LuHfIn (P4/nmm)

LuHfIn was derived from ScHfSn (P4/nmm) by replacing Sn by In, then replacing Sc by Lu.

How was it computed?
The geometry is from r2SCAN (VASP, 500 eV cutoff) under symmetry constraints. Values from PBEsol (VASP), the machine-learned potential MACE-MPA-0 and SG4 (VASP) follow a separate relaxation.

Computing times, on virtual CPUs of a shared AMD EPYC server
Method | k-points | One run
r2SCAN (VASP) | 8×8×5 | not given
r2SCAN (GPAW) | 8×8×5 | 3.5 min on 8 CPUs
PBEsol (VASP) | 8×8×5 | not given
SG4 (VASP) | 8×8×5 | not given
MACE-MPA-0 | n/a | under 1 s on 1 CPU
One run is the wall time to compute the 6-atom cell from scratch, at fixed geometry with those k-points, plus any analysis of its bands, orbitals and charges, which differs between methods.

SG4 is a GGA for solids, built on the semiclassical atom's expansion to fourth order. The density of states is a broadened average over interpolated bands, and can be 20% or more from the value at the Fermi level itself.

What does the calculation predict?
Property | Method and value
Formation energy (eV/atom) | r2SCAN gives −0.294, PBEsol gives −0.227, MACE-MPA-0 gives −0.241, SG4 gives −0.228
Volume per atom (Å³) | r2SCAN gives 25.03, PBEsol gives 24.21, MACE-MPA-0 gives 25.08, SG4 gives 24.40
Bulk modulus (GPa) | MACE-MPA-0 gives 82
Density of states at E_F (states/eV per atom) | r2SCAN gives 0.75, PBEsol gives 0.84, SG4 gives 0.84

It has no band gap in r2SCAN.

What is known of its stability?
At 0 K, MACE-MPA-0 finds no imaginary vibration in a supercell of 24 atoms.

Where are the atoms?
The crystal is tetragonal (P4/nmm). Its primitive cell in extended XYZ format, in Å:
6
Lattice="4.3389 0 0 0 4.3389 0 0 0 7.9759" pbc="T T T"
Lu 2.169 0 2.67
Lu 0 2.169 5.306
In 2.169 0 5.835
In 0 2.169 2.141
Hf 0 0 0
Hf 2.169 2.169 0